Rb3KN4F2 (Cm)

Rb3KN4F2 was modelled from K2N2F (C2/m) by replacing 75% of the K by Rb in an ordered pattern.

Method
The DFT code relaxed the cell in r2SCAN, with the DFT code's soft PAW datasets, plane waves to 500 eV, Gaussian smearing of 0.1 eV. A copy was also relaxed with the hybrid HSE06 and PBEsol.

Computing times, on virtual CPUs of a shared AMD EPYC server
Method | k-points | One run
r2SCAN | 9×5×9 | 3.3 min on 1 CPU
PBEsol | 9×5×9 | 1.7 min on 1 CPU
r2SCAN (second run) | 9×5×9 | 2.1 min on 1 CPU
HSE06 | 9×5×9 | 2.1 min on 8 CPUs
One run is the wall time to compute the 10-atom cell from scratch, at fixed geometry with those k-points, plus any analysis of its bands, orbitals and charges, which differs between methods.

HSE06 tends to make a metal's bands too wide and its moments too large, so a GGA is often nearer to measurement. The density of states is a broadened average over interpolated bands, and can be 20% or more from the value at the Fermi level itself.

Properties
Property | r2SCAN | HSE06 | PBEsol
Formation energy (eV/atom) | −1.234 | −1.038 | −1.148
Volume per atom (Å³) | 20.69 | 21.36 | 20.31
Bulk modulus (GPa) | n/a | n/a | 24
Density of states within 0.4 eV of E_F (states/eV per atom) | 0.40 | 0.34 | 0.40
Shear modulus (GPa) | n/a | n/a | 12
Debye temperature from elasticity (K) | n/a | n/a | 237

It has no band gap in r2SCAN, and the states at the Fermi level are mainly N p. It has none in HSE06 either.

Stability
At 0 K, r2SCAN finds no imaginary vibration at the zone centre. Its r2SCAN energy of mixing from K2N2F and Rb2N2F in the C2/m structure is +3 meV/atom.

Structure
The crystal is monoclinic (Cm). Its primitive cell in fractional coordinates:
a, b, c = 3.938, 7.234, 7.552 Å; α, β, γ = 94.92°, 105.11°, 90°
N 0.7222 0.1893 0.4444
N 0.2265 0.6706 0.453
N 0.7689 0.3281 0.5379
N 0.272 0.8113 0.544
F 0.0019 0.0096 0.0039
F 0.5064 0.4909 0.0128
Rb 0.6076 0.8554 0.2151
Rb 0.8958 0.6432 0.7916
Rb 0.3908 0.1456 0.7816
K 0.1078 0.3559 0.2157